Relaxed structures: Ti2SiMoC4

In Ti2SiMoC4, one Si atom in 6 (site 1 of 2) was replaced by Ga, Sb or Pb. All runs used one cell of 48 atoms, in which the atoms and the lattice relaxed.

Ti2SiMoC4 (P3m1), relaxed in HSE06:
{"group": "P3m1", "cell": {"a": 3.216, "c": 21.714}, "sites": [["C", "1a", 0, 0, 0.1253], ["C", "1a", 0, 0, 0.6278], ["C", "1b", "1/3", "2/3", 0.253], ["C", "1b", "1/3", "2/3", 0.4955], ["C", "1b", "1/3", "2/3", 0.7428], ["C", "1b", "1/3", "2/3", 0.9994], ["C", "1c", "2/3", "1/3", 0.3816], ["C", "1c", "2/3", "1/3", 0.8698], ["Mo", "1a", 0, 0, 0.0362], ["Mo", "1a", 0, 0, 0.5331], ["Si", "1b", "1/3", "2/3", 0.4044], ["Si", "1b", "1/3", "2/3", 0.6566], ["Ti", "1b", "1/3", "2/3", 0.1585], ["Ti", "1b", "1/3", "2/3", 0.9027], ["Ti", "1c", "2/3", "1/3", 0.2837], ["Ti", "1c", "2/3", "1/3", 0.7775]]}

Ga substituting for Si (site 1 of 2) in Ti2SiMoC4 (P3m1), 1 in 6, relaxed in r2SCAN:
{"group": "P31m", "cell": {"a": 5.64, "c": 21.628}, "sites": [["C", "1a", 0, 0, 0.2531], ["C", "1a", 0, 0, 0.4969], ["C", "1a", 0, 0, 0.7498], ["C", "1a", 0, 0, 0.9978], ["C", "2b", "1/3", "2/3", 0.0011], ["C", "2b", "1/3", "2/3", 0.253], ["C", "2b", "1/3", "2/3", 0.4951], ["C", "2b", "1/3", "2/3", 0.7425], ["C", "3c", 0, 0.3327, 0.3819], ["C", "3c", 0, 0.3378, 0.8708], ["C", "3c", 0, 0.6416, 0.6256], ["C", "3c", 0, 0.6669, 0.1255], ["Ga", "1a", 0, 0, 0.6549], ["Mo", "3c", 0, 0.6634, 0.5334], ["Mo", "3c", 0, 0.6689, 0.0356], ["Si", "1a", 0, 0, 0.4057], ["Si", "2b", "1/3", "2/3", 0.4046], ["Si", "2b", "1/3", "2/3", 0.6564], ["Ti", "1a", 0, 0, 0.1583], ["Ti", "1a", 0, 0, 0.8996], ["Ti", "2b", "1/3", "2/3", 0.158], ["Ti", "2b", "1/3", "2/3", 0.9028], ["Ti", "3c", 0, 0.3332, 0.2836], ["Ti", "3c", 0, 0.336, 0.7773]]}

Ga substituting for Si (site 1 of 2) in Ti2SiMoC4 (P3m1), 1 in 6, relaxed in PBEsol:
{"group": "P31m", "cell": {"a": 5.607, "c": 21.529}, "sites": [["C", "1a", 0, 0, 0.253], ["C", "1a", 0, 0, 0.4964], ["C", "1a", 0, 0, 0.7502], ["C", "1a", 0, 0, 0.9978], ["C", "2b", "1/3", "2/3", 0.0011], ["C", "2b", "1/3", "2/3", 0.2528], ["C", "2b", "1/3", "2/3", 0.4949], ["C", "2b", "1/3", "2/3", 0.7431], ["C", "3c", 0, 0.3327, 0.3813], ["C", "3c", 0, 0.3377, 0.8712], ["C", "3c", 0, 0.6425, 0.6255], ["C", "3c", 0, 0.6671, 0.1256], ["Ga", "1a", 0, 0, 0.6549], ["Mo", "3c", 0, 0.6638, 0.5333], ["Mo", "3c", 0, 0.6691, 0.0358], ["Si", "1a", 0, 0, 0.4048], ["Si", "2b", "1/3", "2/3", 0.4036], ["Si", "2b", "1/3", "2/3", 0.6566], ["Ti", "1a", 0, 0, 0.1585], ["Ti", "1a", 0, 0, 0.9], ["Ti", "2b", "1/3", "2/3", 0.158], ["Ti", "2b", "1/3", "2/3", 0.9033], ["Ti", "3c", 0, 0.3333, 0.2832], ["Ti", "3c", 0, 0.3362, 0.778]]}

Ga substituting for Si (site 1 of 2) in Ti2SiMoC4 (P3m1), 1 in 6, relaxed in HSE06:
{"group": "P31m", "cell": {"a": 5.621, "c": 21.494}, "sites": [["C", "1a", 0, 0, 0.2522], ["C", "1a", 0, 0, 0.4969], ["C", "1a", 0, 0, 0.7518], ["C", "1a", 0, 0, 0.9943], ["C", "2b", "1/3", "2/3", 0.0043], ["C", "2b", "1/3", "2/3", 0.2529], ["C", "2b", "1/3", "2/3", 0.4955], ["C", "2b", "1/3", "2/3", 0.7427], ["C", "3c", 0, 0.3326, 0.3813], ["C", "3c", 0, 0.3421, 0.8713], ["C", "3c", 0, 0.6414, 0.6251], ["C", "3c", 0, 0.6652, 0.1259], ["Ga", "1a", 0, 0, 0.6549], ["Mo", "3c", 0, 0.6639, 0.5331], ["Mo", "3c", 0, 0.6734, 0.0358], ["Si", "1a", 0, 0, 0.4051], ["Si", "2b", "1/3", "2/3", 0.404], ["Si", "2b", "1/3", "2/3", 0.6561], ["Ti", "1a", 0, 0, 0.157], ["Ti", "1a", 0, 0, 0.8983], ["Ti", "2b", "1/3", "2/3", 0.1576], ["Ti", "2b", "1/3", "2/3", 0.9042], ["Ti", "3c", 0, 0.3328, 0.2829], ["Ti", "3c", 0, 0.3374, 0.7776]]}

Sb substituting for Si (site 1 of 2) in Ti2SiMoC4 (P3m1), 1 in 6, relaxed in r2SCAN:
{"group": "P31m", "cell": {"a": 5.625, "c": 21.925}, "sites": [["C", "1a", 0, 0, 0.2518], ["C", "1a", 0, 0, 0.4925], ["C", "1a", 0, 0, 0.757], ["C", "1a", 0, 0, 0.998], ["C", "2b", "1/3", "2/3", 0.0022], ["C", "2b", "1/3", "2/3", 0.2517], ["C", "2b", "1/3", "2/3", 0.4912], ["C", "2b", "1/3", "2/3", 0.743], ["C", "3c", 0, 0.333, 0.3792], ["C", "3c", 0, 0.3398, 0.8728], ["C", "3c", 0, 0.6364, 0.6256], ["C", "3c", 0, 0.6668, 0.1254], ["Mo", "3c", 0, 0.6625, 0.5298], ["Mo", "3c", 0, 0.6699, 0.0367], ["Sb", "1a", 0, 0, 0.6597], ["Si", "1a", 0, 0, 0.4027], ["Si", "2b", "1/3", "2/3", 0.4016], ["Si", "2b", "1/3", "2/3", 0.6576], ["Ti", "1a", 0, 0, 0.1582], ["Ti", "1a", 0, 0, 0.9014], ["Ti", "2b", "1/3", "2/3", 0.1579], ["Ti", "2b", "1/3", "2/3", 0.9064], ["Ti", "3c", 0, 0.3333, 0.2822], ["Ti", "3c", 0, 0.3443, 0.7817]]}

Sb substituting for Si (site 1 of 2) in Ti2SiMoC4 (P3m1), 1 in 6, relaxed in PBEsol:
{"group": "P31m", "cell": {"a": 5.593, "c": 21.813}, "sites": [["C", "1a", 0, 0, 0.2517], ["C", "1a", 0, 0, 0.492], ["C", "1a", 0, 0, 0.7595], ["C", "1a", 0, 0, 0.9971], ["C", "2b", "1/3", "2/3", 0.0027], ["C", "2b", "1/3", "2/3", 0.2514], ["C", "2b", "1/3", "2/3", 0.4911], ["C", "2b", "1/3", "2/3", 0.743], ["C", "3c", 0, 0.333, 0.3787], ["C", "3c", 0, 0.3413, 0.8732], ["C", "3c", 0, 0.6371, 0.625], ["C", "3c", 0, 0.6672, 0.1255], ["Mo", "3c", 0, 0.6633, 0.53], ["Mo", "3c", 0, 0.6711, 0.0368], ["Sb", "1a", 0, 0, 0.6611], ["Si", "1a", 0, 0, 0.4019], ["Si", "2b", "1/3", "2/3", 0.4009], ["Si", "2b", "1/3", "2/3", 0.6573], ["Ti", "1a", 0, 0, 0.1584], ["Ti", "1a", 0, 0, 0.9005], ["Ti", "2b", "1/3", "2/3", 0.1578], ["Ti", "2b", "1/3", "2/3", 0.9071], ["Ti", "3c", 0, 0.3334, 0.2818], ["Ti", "3c", 0, 0.3466, 0.7822]]}

Sb substituting for Si (site 1 of 2) in Ti2SiMoC4 (P3m1), 1 in 6, relaxed in HSE06:
{"group": "P31m", "cell": {"a": 5.598, "c": 21.841}, "sites": [["C", "1a", 0, 0, 0.2512], ["C", "1a", 0, 0, 0.4923], ["C", "1a", 0, 0, 0.7569], ["C", "1a", 0, 0, 0.9969], ["C", "2b", "1/3", "2/3", 0.0032], ["C", "2b", "1/3", "2/3", 0.2516], ["C", "2b", "1/3", "2/3", 0.4914], ["C", "2b", "1/3", "2/3", 0.7435], ["C", "3c", 0, 0.333, 0.3787], ["C", "3c", 0, 0.3408, 0.873], ["C", "3c", 0, 0.6379, 0.6257], ["C", "3c", 0, 0.6659, 0.1254], ["Mo", "3c", 0, 0.6627, 0.5299], ["Mo", "3c", 0, 0.6713, 0.0369], ["Sb", "1a", 0, 0, 0.6593], ["Si", "1a", 0, 0, 0.4022], ["Si", "2b", "1/3", "2/3", 0.4011], ["Si", "2b", "1/3", "2/3", 0.6576], ["Ti", "1a", 0, 0, 0.1576], ["Ti", "1a", 0, 0, 0.9016], ["Ti", "2b", "1/3", "2/3", 0.1577], ["Ti", "2b", "1/3", "2/3", 0.907], ["Ti", "3c", 0, 0.3331, 0.2817], ["Ti", "3c", 0, 0.344, 0.782]]}

Pb substituting for Si (site 1 of 2) in Ti2SiMoC4 (P3m1), 1 in 6, relaxed in r2SCAN:
{"group": "P31m", "cell": {"a": 5.683, "c": 21.64}, "sites": [["C", "1a", 0, 0, 0.2517], ["C", "1a", 0, 0, 0.4945], ["C", "1a", 0, 0, 0.7829], ["C", "1a", 0, 0, 0.9946], ["C", "2b", "1/3", "2/3", 0.0061], ["C", "2b", "1/3", "2/3", 0.2507], ["C", "2b", "1/3", "2/3", 0.4913], ["C", "2b", "1/3", "2/3", 0.7421], ["C", "3c", 0, 0.3324, 0.3788], ["C", "3c", 0, 0.3546, 0.8746], ["C", "3c", 0, 0.6096, 0.6213], ["C", "3c", 0, 0.6686, 0.1253], ["Mo", "3c", 0, 0.6582, 0.5299], ["Mo", "3c", 0, 0.6751, 0.0356], ["Pb", "1a", 0, 0, 0.6621], ["Si", "1a", 0, 0, 0.4034], ["Si", "2b", "1/3", "2/3", 0.401], ["Si", "2b", "1/3", "2/3", 0.6559], ["Ti", "1a", 0, 0, 0.1573], ["Ti", "1a", 0, 0, 0.8899], ["Ti", "2b", "1/3", "2/3", 0.1554], ["Ti", "2b", "1/3", "2/3", 0.9082], ["Ti", "3c", 0, 0.3336, 0.2809], ["Ti", "3c", 0, 0.3505, 0.7823]]}

Pb substituting for Si (site 1 of 2) in Ti2SiMoC4 (P3m1), 1 in 6, relaxed in PBEsol:
{"group": "P31m", "cell": {"a": 5.65, "c": 21.52}, "sites": [["C", "1a", 0, 0, 0.2517], ["C", "1a", 0, 0, 0.4937], ["C", "1a", 0, 0, 0.785], ["C", "1a", 0, 0, 0.9934], ["C", "2b", "1/3", "2/3", 0.0068], ["C", "2b", "1/3", "2/3", 0.2501], ["C", "2b", "1/3", "2/3", 0.4911], ["C", "2b", "1/3", "2/3", 0.7427], ["C", "3c", 0, 0.3326, 0.3781], ["C", "3c", 0, 0.3551, 0.8751], ["C", "3c", 0, 0.6129, 0.6213], ["C", "3c", 0, 0.6693, 0.1254], ["Mo", "3c", 0, 0.6596, 0.5298], ["Mo", "3c", 0, 0.6767, 0.0356], ["Pb", "1a", 0, 0, 0.6641], ["Si", "1a", 0, 0, 0.4022], ["Si", "2b", "1/3", "2/3", 0.3999], ["Si", "2b", "1/3", "2/3", 0.656], ["Ti", "1a", 0, 0, 0.1576], ["Ti", "1a", 0, 0, 0.89], ["Ti", "2b", "1/3", "2/3", 0.1548], ["Ti", "2b", "1/3", "2/3", 0.909], ["Ti", "3c", 0, 0.3341, 0.2802], ["Ti", "3c", 0, 0.3518, 0.7831]]}

Pb substituting for Si (site 1 of 2) in Ti2SiMoC4 (P3m1), 1 in 6, relaxed in HSE06:
{"group": "P31m", "cell": {"a": 5.659, "c": 21.53}, "sites": [["C", "1a", 0, 0, 0.2507], ["C", "1a", 0, 0, 0.4932], ["C", "1a", 0, 0, 0.7843], ["C", "1a", 0, 0, 0.9915], ["C", "2b", "1/3", "2/3", 0.009], ["C", "2b", "1/3", "2/3", 0.2503], ["C", "2b", "1/3", "2/3", 0.4918], ["C", "2b", "1/3", "2/3", 0.7426], ["C", "3c", 0, 0.3329, 0.378], ["C", "3c", 0, 0.3577, 0.8751], ["C", "3c", 0, 0.6116, 0.6212], ["C", "3c", 0, 0.6671, 0.1256], ["Mo", "3c", 0, 0.6592, 0.5297], ["Mo", "3c", 0, 0.6785, 0.0357], ["Pb", "1a", 0, 0, 0.6609], ["Si", "1a", 0, 0, 0.4026], ["Si", "2b", "1/3", "2/3", 0.4003], ["Si", "2b", "1/3", "2/3", 0.656], ["Ti", "1a", 0, 0, 0.156], ["Ti", "1a", 0, 0, 0.8909], ["Ti", "2b", "1/3", "2/3", 0.1548], ["Ti", "2b", "1/3", "2/3", 0.9095], ["Ti", "3c", 0, 0.3334, 0.2801], ["Ti", "3c", 0, 0.35, 0.7829]]}
